Relaxed structures: GaAlAsSb

A uniaxial stress strained GaAlAsSb along [100]. Positive strain is tensile. Indices refer to the conventional cell of the ordered crystal (Pmm2). On the tetragonal axes of the simpler crystal in which Al and Ga aren't told apart, [100] is of the type <100>. The atoms and the rest of the lattice relaxed, so that the only stress is the imposed one.

GaAlAsSb (Pmm2), -0.75% uniaxial strain along [100], relaxed in PBEsol (VASP):
{"group": "Pmm2", "cell": {"a": 4.153, "b": 4.183, "c": 5.917}, "sites": [["Al", "1d", 0.5, 0.5, 0.4813], ["As", "1b", 0, 0.5, 0.2498], ["Ga", "1a", 0, 0, 0.0179], ["Sb", "1c", 0.5, 0, 0.751]]}

GaAlAsSb (Pmm2), -1.5% uniaxial strain along [100], relaxed in PBEsol (VASP):
{"group": "Pmm2", "cell": {"a": 4.121, "b": 4.184, "c": 5.938}, "sites": [["Al", "1d", 0.5, 0.5, 0.4819], ["As", "1b", 0, 0.5, 0.2491], ["Ga", "1a", 0, 0, 0.0185], ["Sb", "1c", 0.5, 0, 0.7505]]}

GaAlAsSb (Pmm2), -2.25% uniaxial strain along [100], relaxed in PBEsol (VASP):
{"group": "Pmm2", "cell": {"a": 4.09, "b": 4.185, "c": 5.958}, "sites": [["Al", "1d", 0.5, 0.5, 0.4825], ["As", "1b", 0, 0.5, 0.2485], ["Ga", "1a", 0, 0, 0.0191], ["Sb", "1c", 0.5, 0, 0.7499]]}

GaAlAsSb (Pmm2), -2.25% uniaxial strain along [100], other dimensions held, relaxed in PBEsol (VASP):
{"group": "Pmm2", "cell": {"a": 4.09, "b": 4.182, "c": 5.896}, "sites": [["Al", "1d", 0.5, 0.5, 0.4823], ["As", "1b", 0, 0.5, 0.2486], ["Ga", "1a", 0, 0, 0.0193], ["Sb", "1c", 0.5, 0, 0.7499]]}
